Crystal record: LiAgTaNbTe6 (Cm)

LiAgTaNbTe6 was derived from LiAgTa2Te6 (C2/m; itself made from AgTaS3 by substitution) by replacing 50% of the Ta by Nb in an ordered pattern.

The geometry is from PBEsol (420 eV cutoff) under symmetry constraints. Single-point runs followed with r2SCAN+SOC. Values from the machine-learned potential PET-OMat-S follow a separate relaxation.

Computing times, on virtual CPUs of a shared Intel Xeon (Granite Rapids) server
Method | k-points | One run
PBEsol | 8×8×4 | 4.8 min on 2 CPUs
r2SCAN+SOC | 8×8×4 | 12 min on 6 CPUs
PET-OMat-S | n/a | under 1 s on 1 CPU
One run is the wall time to compute the 10-atom cell from scratch, at fixed geometry with those k-points, plus any analysis of its bands, orbitals and charges, which differs between methods.

The density of states is a broadened average over interpolated bands, and can be 20% or more from the value at the Fermi level itself.

The crystal is monoclinic (Cm). Its primitive cell in POSCAR format:
LiAgTaNbTe6
1.0
0 3.6458 0
-7.6443 1.8229 -0.0548
0.0595 0 8.8428
Li Ag Te Nb Ta
1 1 6 1 1
Direct
0.0058 0.9885 0.9918
0.0008 0.9985 0.5022
0.6643 0.6715 0.5644
0.3331 0.3339 0.4361
0.3357 0.3286 0.0645
0.6632 0.6737 0.939
0.9028 0.1945 0.7524
0.0959 0.8083 0.2483
0.2621 0.4758 0.7505
0.7366 0.5268 0.2508

Formation energy (eV/atom): PBEsol gives −0.398, PET-OMat-S gives −0.370
Volume per atom (Å³): PBEsol gives 24.64, PET-OMat-S gives 26.34
Bulk modulus (GPa): PET-OMat-S gives 42
Density of states within 0.4 eV of E_F (states/eV per atom): PBEsol gives 0.26, r2SCAN+SOC gives 0.21

It has no band gap in PBEsol, and the states at the Fermi level are mainly Te p, Nb d and Ta d.

At 0 K, PET-OMat-S finds a vibration that is very soft or unstable.